Relaxed structures: SnSi11

In SnSi11, a fraction x of the Sn atoms was replaced by C. Every composition used one cell of 24 atoms with 2 of these sites, and the atoms and the lattice relaxed.

SnSi11 (started in C2), relaxed in LDA (VASP) (doubtful: it relaxed to a cell whose proportions differ from the given one's by over 8%):
24
Lattice="-6.1406 -2.7498 -0.002 -3.6857 2.7498 -7.3772 2.4549 -5.4994 -7.375" pbc="T T T"
Si -1.823 -4.036 -13.019
Si -6.124 -5.502 -12.332
Si -4.411 -1.49 -11.727
Sn -2.458 -0.008 -11.065
Si -6.646 -4.24 -10.404
Si -4.933 -2.753 -9.799
Si -3.093 -4.037 -9.111
Si -1.224 -2.746 -8.56
Si -7.364 0.003 -8.562
Si 0.599 -4.098 -7.982
Si -5.541 -1.348 -7.985
Si -3.686 -5.49 -7.377
Si -3.686 0.009 -7.377
Si -1.83 -6.848 -6.769
Si -1.83 -1.348 -6.77
Si -0.008 -5.496 -6.193
Si -6.148 -2.746 -6.195
Si -4.278 -4.037 -5.644
Si -2.438 -2.753 -4.955
Si -6.866 -1.49 -4.352
Sn -4.913 -0.008 -3.69
Si -2.96 -1.49 -3.027
Si -1.248 -0.003 -2.422
Si -5.548 -4.037 -1.736

SnCSi22 (P1), relaxed in LDA (VASP) (doubtful: it relaxed to a cell whose proportions differ from the given one's by over 8%):
24
Lattice="-5.9846 -2.6729 -0.0024 -3.5956 2.6798 -7.1869 2.3981 -5.3594 -7.1864" pbc="T T T"
Si -5.381 -4.09 -13.734
Si -3.574 -2.783 -13.062
Si -1.84 -4.212 -12.27
Si -5.912 -5.477 -11.914
Si -6.465 -4.149 -10.108
Si -4.702 -2.769 -9.584
Si -2.867 -4.229 -9.238
Si -1.195 -2.793 -8.343
Si -5.397 -1.296 -7.888
Si 0.618 -4.088 -7.689
Si -3.519 -5.401 -7.303
Si -3.661 0.033 -7.086
Si -1.808 -1.293 -6.613
Si -5.99 -2.556 -6.026
Si -4.162 -3.91 -5.626
Si -2.486 -2.563 -4.806
Si -0.784 -4.061 -4.215
Si -6.292 -1.161 -4.112
Sn -4.78 -5.34 -3.613
C -4.771 0.006 -3.592
Si -3.228 -1.096 -3.103
Si -1.257 0.111 -2.443
Si 0.484 -1.22 -1.669
Si -3.621 -2.573 -1.285

CSi11 (C2), relaxed in LDA (VASP) (doubtful: it relaxed to a cell whose proportions differ from the given one's by over 8%):
{"group": "C2", "cell": {"a": 11.636, "b": 5.225, "c": 7.392, "beta": 108.22}, "sites": [["C", "2a", 0, 0.5026, 0], ["Si", "2b", 0, 0.5027, 0.5], ["Si", "4c", 0.0034, 0.7179, 0.7845], ["Si", "4c", 0.1452, 0.2946, 0.069], ["Si", "4c", 0.1626, 0.9987, 0.3167], ["Si", "4c", 0.1642, 0.236, 0.5846], ["Si", "4c", 0.1667, 0, 0.8479]]}
